Relaxed structures from a DFT study of Ga on Nb's site in LiNbO3 (R3c)

They can include metastable forms and reference structures, such as a clean host or a free molecule. Learned potentials proposed many of the starting structures, and made any amorphous part.

A periodic cell (GaLi38Nb37O114, charge -4), relaxed in r2SCAN:
190
Lattice="7.7065 10.3818 4.6279 12.8441 -1.4831 -4.6279 -5.1376 11.8649 -4.6279" pbc="T T T"
Li 7.707 10.377 -9.148
O 8.368 8.952 -7.626
O 6.152 10.526 -7.639
O 8.624 11.655 -7.636
Li 5.224 8.907 -6.927
Li 10.241 8.947 -6.917
Li 7.692 13.274 -6.925
Nb 10.257 5.948 -6.277
Nb 2.561 10.381 -6.271
Ga 7.717 10.369 -6.288
Nb 10.259 14.833 -6.28
O 12.17 3.004 -5.376
O 9.28 4.545 -5.365
O 6.798 5.746 -5.372
O 4.439 7.457 -5.376
O 1.589 9.006 -5.377
O 6.681 9.029 -5.358
O 11.878 9.015 -5.385
O 9.398 10.155 -5.354
O 1.874 11.92 -5.376
O 7.072 11.931 -5.355
O 12.172 11.906 -5.387
O 4.146 13.47 -5.377
O 11.958 14.634 -5.372
O 9.59 16.369 -5.378
O 11.851 17.917 -5.386
O 11.928 5.719 -5.346
O 9.589 7.44 -5.338
O -0.924 10.169 -5.345
O 4.218 10.217 -5.345
O 9.325 13.472 -5.33
O 6.776 14.652 -5.332
Li 7.692 7.445 -4.685
Li 10.265 11.83 -4.694
Li 5.181 11.863 -4.702
Li 10.293 2.968 -4.626
Li 2.599 7.441 -4.618
Li 12.803 7.418 -4.627
Li -0.01 11.854 -4.634
Li 7.718 16.274 -4.623
Li 12.848 16.324 -4.638
Nb 7.721 4.451 -3.968
Nb 12.899 4.471 -3.985
Nb -0.001 8.885 -3.984
Nb 5.262 8.922 -4.009
Nb 10.214 8.993 -4.002
Nb 7.681 13.246 -4.038
Nb 2.599 13.34 -3.965
Nb 12.847 13.357 -3.963
Nb 10.271 17.817 -3.971
Nb 10.304 -0.022 -3.904
Nb -2.592 13.336 -3.907
Nb 15.449 17.833 -3.926
O 8.6 -0.171 -3.059
O 10.967 1.543 -3.058
O 3.565 3.071 -3.059
O 8.688 3.079 -3.052
O 13.848 3.064 -3.052
O 6.033 4.263 -3.058
O 13.55 5.989 -3.057
O 0.996 7.517 -3.057
O 11.301 7.568 -3.08
O 3.488 8.674 -3.076
O 13.76 8.739 -3.052
O 0.698 10.424 -3.074
O 16.115 10.435 -3.056
O -1.561 11.975 -3.069
O 13.846 11.979 -3.073
O 0.906 13.164 -3.073
O 16.303 13.179 -3.066
O -1.864 14.886 -3.063
O 3.268 14.88 -3.061
O 8.361 14.893 -3.07
O 13.538 14.877 -3.067
O 1.001 16.428 -3.066
O 6.109 16.437 -3.052
O 11.255 16.433 -3.075
O 3.459 17.622 -3.066
O 8.601 17.625 -3.07
O 13.736 17.586 -3.057
O 10.975 19.338 -3.063
O 5.844 1.542 -3.048
O 11.206 4.25 -3.039
O 3.271 5.952 -3.044
O 8.404 5.976 -3.046
O 6.146 7.515 -3.046
O -1.655 8.693 -3.027
O 8.607 8.72 -3.024
O 5.826 10.43 -3.014
O 10.988 10.451 -3.043
O 3.55 11.972 -3.043
O 8.698 11.965 -3.002
O 6.033 13.14 -3.009
O 11.195 13.167 -3.033
O 16.398 16.408 -3.037
Li 10.307 5.962 -2.378
Li 2.606 10.347 -2.369
Li 10.253 14.823 -2.373
Li 7.728 1.487 -2.32
Li 0.028 5.936 -2.316
Li 5.154 5.926 -2.325
Li 15.412 5.951 -2.303
Li 7.705 10.379 -2.302
Li 12.854 10.393 -2.323
Li 0.01 14.819 -2.332
Li 5.15 14.818 -2.328
Li 15.408 14.83 -2.319
Li 7.701 19.261 -2.316
Nb 10.279 3.008 -1.658
Nb 12.796 7.434 -1.669
Nb 2.6 7.464 -1.686
Nb 10.256 11.876 -1.658
Nb 7.746 16.248 -1.669
Nb 0.012 2.953 -1.626
Nb 5.149 2.967 -1.622
Nb 7.712 7.4 -1.63
Nb 17.994 7.442 -1.634
Nb 0.027 11.848 -1.645
Nb 5.131 11.894 -1.642
Nb 15.43 11.857 -1.634
Nb 2.572 16.315 -1.629
Nb 12.832 16.329 -1.648
Nb 5.107 20.78 -1.649
O 4.156 1.602 -0.756
O 1.593 6.061 -0.754
O 14.503 7.229 -0.762
O 17.1 11.696 -0.753
O 1.598 14.935 -0.755
O 11.849 14.937 -0.757
O 4.26 16.139 -0.75
O 7.052 17.826 -0.764
O 1.876 0.062 -0.729
O 1.688 2.785 -0.736
O 6.821 2.798 -0.74
O 4.459 4.505 -0.74
O 9.573 4.524 -0.747
O 6.73 6.036 -0.738
O 11.847 6.052 -0.749
O 4.256 7.232 -0.727
O 9.391 7.25 -0.742
O 7.028 8.936 -0.727
O 1.881 8.953 -0.739
O 12.159 8.953 -0.725
O 17.296 8.965 -0.735
O 4.142 10.491 -0.741
O 9.294 10.487 -0.709
O 14.432 10.498 -0.743
O 19.567 10.492 -0.737
O 1.694 11.693 -0.748
O 6.782 11.667 -0.692
O 11.94 11.666 -0.704
O 4.435 13.414 -0.732
O 9.582 13.405 -0.741
O 14.721 13.391 -0.746
O 6.715 14.937 -0.74
O 9.401 16.135 -0.742
O 1.885 17.838 -0.749
O 4.14 19.386 -0.714
O 1.663 20.577 -0.7
Li 7.708 4.443 0.005
Li 2.579 4.457 -0.02
Li 5.148 8.91 -0.013
Li 10.281 8.898 0.002
Li 15.399 8.894 -0.019
Li 2.565 13.347 0.003
Li 7.709 13.338 -0.007
Li 12.85 13.346 -0.013
Li 5.161 17.789 -0.027
Nb 5.141 5.947 0.686
Nb 10.279 5.93 0.681
Nb 2.591 10.376 0.667
Nb 7.737 10.39 0.66
Nb 12.848 10.406 0.675
Nb 5.143 14.828 0.689
Nb 10.292 14.817 0.676
O 3.479 5.765 1.577
O 5.844 7.463 1.582
O 10.958 7.468 1.573
O 3.566 9.012 1.576
O 8.692 8.993 1.599
O 13.835 9.009 1.564
O 6.05 10.177 1.605
O 11.192 10.195 1.613
O 8.413 11.918 1.579
O 6.131 13.457 1.57
O 8.604 14.641 1.562
O 5.841 16.356 1.565
Li 7.713 7.403 2.336
Li 5.149 11.855 2.321
Li 10.298 11.865 2.335

A periodic cell (GaLi38Nb37O114, charge -3, atomic moments summing to 0.9 μB), relaxed in r2SCAN:
190
Lattice="7.7065 10.3818 4.6279 12.8441 -1.4831 -4.6279 -5.1376 11.8649 -4.6279" pbc="T T T"
Li 7.708 10.377 -9.137
O 8.358 8.952 -7.627
O 6.149 10.529 -7.635
O 8.621 11.654 -7.634
Li 5.22 8.911 -6.916
Li 10.223 8.954 -6.911
Li 7.687 13.265 -6.914
Nb 10.266 5.934 -6.255
Nb 2.568 10.378 -6.257
Ga 7.711 10.374 -6.28
Nb 10.273 14.824 -6.258
O 12.167 3.012 -5.378
O 9.282 4.551 -5.37
O 11.945 5.736 -5.37
O 6.803 5.752 -5.38
O 4.442 7.46 -5.379
O 1.578 9.016 -5.38
O 6.67 9.036 -5.354
O 11.869 9.011 -5.382
O 9.391 10.149 -5.352
O -0.906 10.185 -5.366
O 1.878 11.923 -5.379
O 7.069 11.942 -5.356
O 12.165 11.907 -5.385
O 4.151 13.471 -5.385
O 11.965 14.647 -5.376
O 6.795 14.661 -5.361
O 9.596 16.368 -5.379
O 11.853 17.922 -5.383
O 9.583 7.435 -5.343
O 4.219 10.226 -5.348
O 9.322 13.472 -5.343
Li 7.686 7.452 -4.691
Li 10.254 11.821 -4.69
Li 5.186 11.863 -4.696
Li 10.284 2.959 -4.625
Li 2.59 7.437 -4.622
Li 12.813 7.416 -4.624
Li -0.009 11.855 -4.631
Li 7.719 16.279 -4.622
Li 12.849 16.321 -4.63
Nb 7.707 4.453 -3.952
Nb 12.885 4.454 -3.966
Nb -0.016 8.874 -3.966
Nb 5.254 8.916 -4.001
Nb 10.207 8.986 -3.999
Nb 7.674 13.239 -4.015
Nb 2.584 13.341 -3.951
Nb 10.265 17.818 -3.962
Nb 10.301 -0.027 -3.901
Nb -2.597 13.336 -3.902
Nb 12.84 13.341 -3.946
Nb 15.436 17.826 -3.907
O 8.599 -0.176 -3.056
O 5.837 1.542 -3.055
O 10.961 1.547 -3.062
O 3.562 3.073 -3.058
O 8.69 3.085 -3.064
O 13.841 3.068 -3.059
O 6.027 4.27 -3.066
O 11.19 4.264 -3.065
O 3.265 5.963 -3.052
O 8.398 5.984 -3.057
O 13.541 5.987 -3.065
O 0.991 7.527 -3.064
O 11.289 7.567 -3.081
O 3.484 8.683 -3.081
O 13.753 8.736 -3.055
O 0.687 10.422 -3.075
O 16.109 10.436 -3.055
O -1.565 11.975 -3.066
O 3.551 11.975 -3.055
O 13.841 11.978 -3.066
O 0.901 13.168 -3.069
O 16.303 13.174 -3.056
O -1.874 14.886 -3.059
O 3.262 14.884 -3.064
O 8.356 14.885 -3.075
O 13.53 14.877 -3.065
O 0.993 16.425 -3.06
O 6.108 16.432 -3.052
O 11.256 16.438 -3.074
O 3.457 17.619 -3.061
O 8.599 17.622 -3.068
O 13.728 17.6 -3.063
O 10.973 19.341 -3.061
O 6.14 7.516 -3.048
O -1.68 8.713 -3.048
O 8.594 8.72 -3.029
O 5.826 10.434 -3.023
O 10.977 10.45 -3.047
O 8.7 11.966 -3.015
O 6.018 13.151 -3.028
O 11.177 13.174 -3.05
O 16.402 16.417 -3.04
Li 10.295 5.959 -2.365
Li 2.594 10.35 -2.36
Li 10.245 14.823 -2.36
Li 7.719 1.485 -2.32
Li 0.02 5.933 -2.314
Li 5.146 5.928 -2.32
Li 15.408 5.944 -2.308
Li 7.707 10.377 -2.302
Li 12.846 10.387 -2.314
Li 0.005 14.818 -2.32
Li 5.14 14.817 -2.319
Li 15.406 14.829 -2.317
Li 7.701 19.263 -2.313
Nb 12.788 7.426 -1.664
Nb 2.608 7.461 -1.671
Nb 7.736 16.248 -1.664
Nb 0.005 2.952 -1.619
Nb 5.139 2.959 -1.617
Nb 10.286 2.989 -1.645
Nb 7.709 7.405 -1.627
Nb 17.999 7.431 -1.624
Nb 0.016 11.843 -1.638
Nb 5.135 11.88 -1.631
Nb 10.264 11.864 -1.641
Nb 15.427 11.858 -1.619
Nb 2.569 16.315 -1.617
Nb 12.828 16.32 -1.64
Nb 5.113 20.767 -1.63
O 9.58 4.518 -0.755
O 11.846 6.043 -0.751
O 1.588 6.069 -0.763
O 14.499 7.231 -0.764
O 1.69 11.691 -0.751
O 11.85 14.938 -0.755
O 7.044 17.828 -0.761
O 1.879 0.055 -0.725
O 4.15 1.601 -0.747
O 1.679 2.78 -0.73
O 6.82 2.795 -0.746
O 4.454 4.508 -0.746
O 6.721 6.04 -0.74
O 4.259 7.238 -0.737
O 9.386 7.242 -0.746
O 7.021 8.943 -0.734
O 1.882 8.959 -0.747
O 12.155 8.956 -0.733
O 17.303 8.959 -0.727
O 4.145 10.495 -0.747
O 9.288 10.487 -0.716
O 14.426 10.496 -0.744
O 19.567 10.494 -0.725
O 6.795 11.68 -0.711
O 11.955 11.674 -0.725
O 17.093 11.688 -0.743
O 4.44 13.409 -0.734
O 9.587 13.401 -0.742
O 14.723 13.397 -0.747
O 1.587 14.939 -0.75
O 6.713 14.935 -0.736
O 4.252 16.134 -0.742
O 9.397 16.132 -0.745
O 1.886 17.845 -0.744
O 4.14 19.392 -0.713
O 1.673 20.585 -0.71
Li 7.708 4.444 0.001
Li 2.575 4.457 -0.016
Li 5.143 8.906 -0.002
Li 10.275 8.893 0.007
Li 15.402 8.893 -0.013
Li 2.567 13.347 0.004
Li 7.711 13.339 -0.001
Li 12.845 13.342 -0.008
Li 5.15 17.784 -0.012
Nb 5.139 5.934 0.694
Nb 10.276 5.926 0.686
Nb 2.58 10.379 0.68
Nb 7.728 10.382 0.675
Nb 12.838 10.393 0.688
Nb 5.141 14.826 0.695
Nb 10.283 14.82 0.683
O 3.465 5.764 1.565
O 5.835 7.465 1.581
O 10.955 7.469 1.57
O 3.565 9.017 1.574
O 8.694 8.998 1.598
O 13.831 9.013 1.563
O 6.037 10.188 1.592
O 11.173 10.203 1.594
O 8.399 11.919 1.58
O 6.127 13.456 1.579
O 8.603 14.642 1.571
O 5.833 16.36 1.568
Li 7.71 7.403 2.339
Li 5.142 11.854 2.328
Li 10.284 11.863 2.334

A periodic cell (GaLi38Nb37O114, charge +4), relaxed in r2SCAN:
190
Lattice="7.7065 10.3818 4.6279 12.8441 -1.4831 -4.6279 -5.1376 11.8649 -4.6279" pbc="T T T"
O 8.603 11.69 -7.849
O 8.174 8.955 -7.421
Li 4.9 8.722 -6.931
Li 10.347 8.94 -6.812
Nb 10.275 5.951 -6.255
O 7.541 8.643 -6.274
Nb 2.55 10.348 -6.287
Nb 10.173 14.774 -6.29
Ga 8.522 11.534 -6.05
O 6.713 9.577 -5.871
O 9.249 4.608 -5.367
O 11.948 5.721 -5.356
O 6.813 5.765 -5.361
O 4.537 7.527 -5.38
O -0.889 10.187 -5.37
O 4.304 10.152 -5.444
O 1.911 11.916 -5.382
O 12.193 11.921 -5.357
O 9.306 13.241 -5.413
O 4.154 13.452 -5.365
O 11.895 14.619 -5.381
O 11.844 17.928 -5.361
O 12.171 2.966 -5.305
O 9.629 7.483 -5.346
O 1.608 9.024 -5.339
O 11.902 9.005 -5.348
O 9.578 10.265 -5.332
O 6.824 14.662 -5.276
O 9.572 16.279 -5.331
O 6.961 11.966 -5.249
Li 5.145 11.818 -4.704
Li 12.678 16.286 -4.664
Li 10.294 3.145 -4.641
Li 2.553 7.382 -4.627
Li 12.818 7.432 -4.599
Li 0.04 11.816 -4.644
Li 7.685 16.314 -4.581
Li 7.833 7.242 -4.48
Li 10.481 11.817 -4.4
Nb 10.045 0.302 -4.22
Nb 15.282 17.516 -4.154
Nb -2.43 13.32 -4.036
Nb 2.562 13.269 -3.964
Nb 12.778 13.433 -3.994
Nb 7.716 4.414 -3.915
Nb 12.828 4.496 -3.924
Nb -0.001 8.899 -3.91
Nb 5.018 8.932 -3.885
Nb 10.257 8.972 -3.931
Nb 10.214 17.778 -3.946
Nb 7.65 13.362 -3.83
Li 12.796 1.48 -3.482
O 6.162 7.606 -3.154
O 8.644 -0.183 -3.055
O 8.701 3.072 -3.051
O 13.836 3.063 -3.073
O 8.581 8.727 -3.078
O 0.689 10.45 -3.059
O 5.81 10.46 -3.083
O 13.777 11.973 -3.08
O 0.903 13.165 -3.063
O 16.26 13.187 -3.074
O -1.891 14.859 -3.067
O 3.287 14.852 -3.059
O 13.532 14.913 -3.068
O 0.986 16.422 -3.078
O 11.266 16.462 -3.051
O 3.44 17.599 -3.065
O 13.711 17.645 -3.062
O 10.912 19.343 -3.085
O 10.951 1.498 -3.043
O 5.835 1.551 -3.04
O 3.553 3.107 -3.037
O 11.17 4.244 -3.041
O 6.013 4.282 -3.042
O 3.249 6.032 -3.047
O 8.371 5.975 -3.041
O 13.538 5.983 -3.033
O 0.992 7.548 -3.019
O 11.282 7.565 -3.046
O -1.685 8.733 -3.037
O 13.737 8.729 -3.017
O 3.428 8.767 -2.989
O 10.972 10.452 -2.97
O 16.082 10.455 -3.024
O -1.569 11.969 -3.047
O 3.553 11.958 -3.043
O 8.704 12.009 -2.988
O 6.013 13.205 -2.963
O 11.184 13.173 -3.024
O 8.418 14.913 -3.028
O 6.124 16.432 -3.027
O 16.378 16.452 -3.046
O 8.569 17.624 -3.041
Li 7.684 10.385 -2.35
Li 7.709 1.487 -2.289
Li -0.017 5.943 -2.327
Li 10.262 5.936 -2.32
Li 5.147 5.982 -2.338
Li 15.421 5.959 -2.298
Li 12.789 10.343 -2.295
Li -0.025 14.819 -2.345
Li 5.174 14.825 -2.275
Li 15.421 14.84 -2.276
Li 10.268 14.854 -2.285
Li 7.672 19.268 -2.314
Li 2.529 10.4 -2.239
Nb 0.002 2.97 -1.678
Nb 15.192 11.906 -1.747
Nb 2.62 16.158 -1.744
Nb 10.33 2.925 -1.586
Nb 5.174 3.021 -1.629
Nb 2.537 7.393 -1.563
Nb 7.697 7.43 -1.615
Nb 12.792 7.426 -1.612
Nb 18.013 7.402 -1.582
Nb 5.123 11.843 -1.588
Nb 0.025 11.851 -1.594
Nb 10.26 11.867 -1.554
Nb 7.705 16.31 -1.587
Nb 12.861 16.292 -1.611
Nb 5.148 20.74 -1.621
O 1.897 0.045 -0.761
O 4.166 1.583 -0.781
O 6.671 6.085 -0.757
O 14.501 7.184 -0.753
O 17.031 11.891 -0.786
O 14.68 13.431 -0.751
O 1.78 17.789 -0.796
O 1.643 2.783 -0.747
O 6.816 2.794 -0.73
O 4.437 4.503 -0.711
O 9.604 4.478 -0.738
O 1.566 6.023 -0.716
O 11.826 6.048 -0.728
O 4.224 7.241 -0.7
O 9.355 7.235 -0.733
O 1.879 8.944 -0.689
O 7.005 8.966 -0.736
O 12.177 8.966 -0.703
O 4.148 10.485 -0.701
O 9.291 10.491 -0.694
O 14.443 10.51 -0.722
O 1.703 11.677 -0.731
O 6.795 11.673 -0.719
O 11.961 11.701 -0.697
O 4.441 13.394 -0.719
O 9.592 13.424 -0.698
O 1.57 14.951 -0.75
O 6.694 14.962 -0.713
O 11.842 14.978 -0.717
O 9.385 16.148 -0.719
O 4.222 16.153 -0.737
O 7.034 17.866 -0.718
O 4.103 19.437 -0.656
O 17.366 8.971 -0.646
O 19.562 10.541 -0.612
O 1.683 20.642 -0.601
Li 0.084 0.095 -0.075
Li 7.701 4.474 -0.092
Li 2.559 4.431 -0.019
Li 15.383 8.839 -0.027
Li 5.125 8.895 0.041
Li 10.279 8.877 0.006
Li 2.569 13.337 -0.049
Li 7.688 13.342 -0.024
Li 12.809 13.369 0.027
Li 5.172 17.799 0
Nb 5.112 5.927 0.718
Nb 10.274 5.896 0.688
Nb 2.556 10.374 0.735
Nb 7.703 10.354 0.699
Nb 12.836 10.407 0.72
Nb 5.107 14.833 0.709
Nb 10.271 14.852 0.724
O 3.453 5.715 1.628
O 5.814 7.469 1.625
O 10.922 7.456 1.591
O 8.688 9.001 1.59
O 13.851 9.027 1.594
O 3.577 9.055 1.646
O 6.037 10.182 1.612
O 11.172 10.191 1.597
O 8.369 11.914 1.576
O 6.096 13.46 1.588
O 8.576 14.673 1.592
O 5.797 16.376 1.584
Li 5.117 11.839 2.049
Li 7.724 7.384 2.101
Li 10.274 11.862 2.257

A periodic cell (GaLi16Nb15O48, charge +4), relaxed in r2SCAN:
80
Lattice="-5.1376 -8.8986 0 -10.2753 0 0 -5.1376 -2.9662 -9.2559" pbc="T T T"
Li -7.868 -7.513 -9.232
Li -12.782 -7.353 -9.227
Nb -15.567 -6.341 -8.86
Nb -17.658 -10.389 -8.742
Nb -12.849 -10.299 -8.642
Nb -10.243 -5.973 -8.574
O -6.689 -2.883 -7.828
O -14.462 -10.567 -7.692
O -12.152 -8.854 -7.653
O -14.428 -7.295 -7.688
O -9.265 -7.333 -7.664
O -11.94 -6.17 -7.721
O -6.778 -6.179 -7.69
O -9.586 -4.433 -7.671
O -11.711 -2.863 -7.673
O -17.3 -8.91 -7.641
Li -7.713 -4.59 -7.44
O -9.21 -10.879 -7.268
Li -12.487 -4.541 -6.958
Li -15.368 -8.897 -6.865
Li -10.299 -8.888 -6.823
O -13.901 -3.001 -6.508
Nb -12.828 -7.382 -6.252
Nb -10.203 -2.933 -6.252
Nb -7.713 -7.432 -6.23
Ga -6.549 -2.759 -6.035
O -13.491 -5.72 -5.473
O -16.026 -10.336 -5.35
O -8.732 -8.798 -5.366
O -8.325 -5.842 -5.359
O -11.278 -4.246 -5.358
O -8.396 -3.037 -5.428
O -11.211 -10.103 -5.321
O -13.855 -8.698 -5.343
O -16.322 -7.615 -5.341
O -11.192 -7.509 -5.331
O -6.057 -4.351 -5.302
O -4.13 -3.082 -5.316
Li -10.232 -5.896 -4.861
Li -15.353 -5.931 -4.784
Li -7.606 -10.227 -4.519
Li -12.967 -10.164 -4.382
Nb -10.366 -9.017 -3.97
Nb -15.395 -8.843 -3.916
Nb -12.821 -4.58 -3.883
Nb -7.625 -4.504 -3.885
O -12.234 -2.909 -3.17
O -6.794 -9.134 -3.055
O -9.53 -7.382 -3.09
O -9.426 -4.6 -3.087
O -4.18 -1.39 -3.064
O -14.699 -7.325 -3.039
O -11.874 -5.899 -3.018
O -6.726 -5.857 -2.993
O -4.226 -4.655 -3.028
O -7.054 -2.939 -2.995
O -9.255 -1.305 -3.007
O -11.954 -9.058 -2.919
Li -10.31 -2.883 -2.626
Li -7.618 -7.538 -2.356
Li -12.873 -7.449 -2.396
Li -5.153 -2.996 -2.302
Nb -10.089 -6.041 -1.873
Nb -5.117 -5.948 -1.602
Nb -2.573 -1.521 -1.634
Nb -7.723 -1.485 -1.536
O -8.36 -8.861 -0.791
O -11.145 -7.37 -0.769
O -6.13 -7.319 -0.758
O -8.572 -6.061 -0.756
O -11.122 -4.614 -0.78
O -5.798 -4.418 -0.74
O -3.557 -2.879 -0.738
O -11.181 -1.754 -0.699
O -6.04 -1.698 -0.711
O -13.769 -6.241 -0.614
O -8.749 -2.848 -0.649
O -13.562 -8.918 -0.526
Li -0.117 -0.034 -0.092
Li -5.021 -0.126 -0.013

A periodic cell (GaLi16Nb15O48, charge +4), relaxed in HSE06:
80
Lattice="-5.1376 -8.8986 0 -10.2753 0 0 -5.1376 -2.9662 -9.2559" pbc="T T T"
Li -12.769 -7.378 -9.237
Li -7.767 -7.407 -9.243
Li -10.271 -3.046 -9.236
Nb -15.393 -6.07 -8.558
Nb -17.906 -10.339 -8.523
Nb -12.942 -10.335 -8.538
Nb -10.254 -5.935 -8.533
Ga -5.168 -3.017 -7.872
O -14.566 -4.548 -7.689
O -6.923 -2.91 -7.727
O -14.53 -10.59 -7.624
O -9.32 -10.458 -7.607
O -12.172 -8.933 -7.604
O -17.315 -8.835 -7.62
O -14.376 -7.306 -7.628
O -9.197 -7.186 -7.611
O -11.869 -6.251 -7.623
O -6.703 -6.089 -7.598
O -9.724 -4.397 -7.612
O -11.893 -2.793 -7.597
Li -10.217 -8.791 -7.062
Li -12.729 -4.571 -7.059
Li -7.838 -4.473 -7.026
Li -15.401 -8.908 -6.918
Nb -12.819 -7.458 -6.205
Nb -7.66 -7.392 -6.207
Nb -10.314 -2.95 -6.201
O -5.431 -3.834 -5.548
O -16.082 -10.329 -5.322
O -13.823 -8.784 -5.336
O -8.686 -8.659 -5.293
O -11.164 -7.746 -5.322
O -16.29 -7.594 -5.329
O -13.398 -5.917 -5.302
O -8.236 -5.804 -5.326
O -11.403 -4.244 -5.328
O -8.677 -3.233 -5.304
O -5.67 -1.754 -5.287
Li -10.264 -5.954 -5.047
O -5.147 -2.815 -4.901
Li -15.258 -6.033 -4.475
Li -7.928 -1.553 -4.475
Li -7.603 -10.172 -4.421
Nb -15.386 -8.88 -3.992
Nb -10.193 -8.752 -3.793
Nb -12.711 -4.619 -3.772
Nb -7.907 -4.486 -3.782
O -4.179 -4.698 -3.086
O -12.251 -2.971 -3.05
O -7.102 -2.926 -3.107
O -4.069 -1.277 -3.067
O -11.833 -9.14 -3.014
O -6.683 -9.137 -2.967
O -14.8 -7.408 -2.979
O -6.704 -5.699 -3.043
O -9.267 -1.249 -2.978
O -9.544 -7.3 -2.923
O -11.822 -5.911 -2.896
O -9.474 -4.622 -2.908
Li -12.889 -7.526 -2.261
Li -7.59 -7.432 -2.29
Li -10.326 -2.859 -2.297
Li -5.101 -2.986 -2.241
Nb -5.117 -5.921 -1.563
Nb -7.688 -1.517 -1.57
Nb -2.585 -1.477 -1.554
Nb -10.272 -5.964 -1.482
Li -15.404 -8.912 -1.378
O -13.506 -8.89 -0.7
O -8.377 -8.846 -0.747
O -6.102 -7.275 -0.714
O -13.755 -6.145 -0.702
O -8.609 -6.102 -0.656
O -5.748 -4.408 -0.692
O -8.691 -2.845 -0.737
O -3.572 -2.802 -0.689
O -11.185 -1.667 -0.7
O -6.059 -1.727 -0.688
O -11.243 -7.303 -0.631
O -10.959 -4.437 -0.649

A periodic cell (GaLi16Nb15O48, charge +3, net moment 1 μB), relaxed in HSE06:
80
Lattice="-5.1376 -8.8986 0 -10.2753 0 0 -5.1376 -2.9662 -9.2559" pbc="T T T"
Li -7.732 -7.418 -9.244
Li -10.269 -3.026 -9.243
Nb -15.373 -6.001 -8.572
Nb -10.252 -5.941 -8.559
Nb -17.961 -10.371 -8.526
Nb -12.902 -10.37 -8.547
O -14.368 -7.284 -7.652
O -11.871 -6.252 -7.655
O -14.577 -4.509 -7.735
O -6.912 -2.94 -7.732
O -14.521 -10.599 -7.647
O -9.341 -10.509 -7.611
O -12.165 -8.957 -7.601
O -17.336 -8.845 -7.64
O -9.206 -7.193 -7.638
O -6.701 -6.091 -7.627
O -9.727 -4.404 -7.636
O -11.905 -2.797 -7.601
Ga -5.214 -3.047 -7.206
Li -10.197 -8.791 -7.061
Li -12.717 -4.583 -7.1
Li -15.402 -8.904 -6.957
Li -7.87 -4.498 -7.049
Nb -12.832 -7.453 -6.232
Nb -7.639 -7.402 -6.235
Nb -10.308 -2.933 -6.215
O -11.166 -7.734 -5.352
O -8.236 -5.804 -5.368
O -5.528 -3.893 -5.406
O -16.07 -10.323 -5.33
O -13.824 -8.763 -5.34
O -8.676 -8.652 -5.31
O -16.29 -7.592 -5.343
O -13.4 -5.9 -5.331
O -11.386 -4.245 -5.345
O -8.674 -3.216 -5.325
O -5.579 -1.734 -5.268
Li -10.24 -5.958 -5.013
O -5.258 -2.823 -4.639
Li -15.298 -5.945 -4.527
Li -7.871 -1.511 -4.492
Li -7.595 -10.154 -4.444
Nb -15.381 -8.868 -3.95
Nb -10.196 -8.766 -3.835
Nb -12.71 -4.627 -3.801
Nb -7.888 -4.48 -3.827
O -11.837 -9.152 -3.056
O -6.699 -5.694 -3.072
O -4.16 -4.708 -3.075
O -12.257 -2.973 -3.094
O -7.159 -2.923 -3.07
O -4.056 -1.259 -3.062
O -6.707 -9.119 -2.996
O -14.779 -7.381 -2.998
O -9.557 -7.316 -2.951
O -9.45 -4.647 -2.951
O -9.27 -1.253 -2.99
O -11.82 -5.91 -2.911
Li -12.872 -7.527 -2.263
Li -7.604 -7.418 -2.304
Li -5.096 -2.983 -2.297
Li -10.319 -2.879 -2.311
Nb -5.122 -5.914 -1.586
Nb -7.673 -1.517 -1.59
Nb -2.588 -1.488 -1.585
Nb -10.266 -5.971 -1.481
Li -15.398 -8.915 -1.049
O -6.144 -7.24 -0.755
O -11.191 -1.738 -0.77
O -13.441 -8.856 -0.75
O -8.36 -8.866 -0.743
O -13.779 -6.147 -0.689
O -8.608 -6.121 -0.66
O -10.935 -4.446 -0.663
O -5.759 -4.395 -0.725
O -8.682 -2.833 -0.745
O -3.571 -2.816 -0.714
O -6.044 -1.718 -0.714
O -11.244 -7.291 -0.63
Li -7.649 -4.42 -0.007
